Computed properties of K4Ba4As3P (P-43m)

This crystal was derived from KBaP (F-43m) by replacing 75% of the P by As in an ordered pattern.

The geometry is from r2SCAN (our DFT code, 500 eV cutoff) under symmetry constraints. Single-point runs followed with the hybrid HSE06 (VASP). Values from PBEsol (our DFT code) and the machine-learned potential MACE-MPA-0 follow a separate relaxation.

Computing times, on virtual CPUs of a shared AMD EPYC server
Method | k-points | One run
r2SCAN (our DFT code) | 3×3×3 | 46 s on 1 CPU
PBEsol (our DFT code) | 3×3×3 | 27 s on 1 CPU
HSE06 (VASP) | 2×2×2 | not given
MACE-MPA-0 | n/a | under 1 s on 1 CPU
One run is the wall time to compute the 12-atom cell from scratch, at fixed geometry with those k-points, plus any analysis of its bands, orbitals and charges, which differs between methods.

The formation energy's elemental references include orthorhombic P.

Band gap (eV): r2SCAN gives 1.33, HSE06 gives 1.60, PBEsol gives 0.93
Formation energy (eV/atom): r2SCAN gives −0.952, PBEsol gives −0.746, MACE-MPA-0 gives −0.743
Volume per atom (Å³): r2SCAN gives 38.98, PBEsol gives 37.51, MACE-MPA-0 gives 38.86
Mean static permittivity: r2SCAN gives 9.7
Bulk modulus (GPa): PBEsol gives 25, MACE-MPA-0 gives 23
Harmonic-mean electron mass (m_e): r2SCAN gives 0.268, PBEsol gives 0.241
Long-wavelength refractive index: r2SCAN gives 2.35
Shear modulus (GPa): PBEsol gives 12, MACE-MPA-0 gives 12

In r2SCAN the gap is direct in this ordered cell; the valence edge is mainly As p and P p; the conduction edge is mainly Ba s and K s.

At 0 K, r2SCAN finds no imaginary vibration at the zone centre.

The crystal is cubic (P-43m). Its primitive cell in POSCAR format:
K4Ba4As3P
1.0
0 7.7628 0
0 0 7.7628
7.7628 0 0
As P K Ba
3 1 4 4
Direct
0.75 0.75 0.75
0.75 0.25 0.25
0.25 0.75 0.25
0.25 0.25 0.75
0.0002 0.0002 0.9998
0.0002 0.4998 0.5002
0.4998 0.0002 0.5002
0.4998 0.4998 0.9998
0.4968 0.4968 0.5032
0.4968 0.0032 0.9968
0.0032 0.4968 0.9968
0.0032 0.0032 0.5032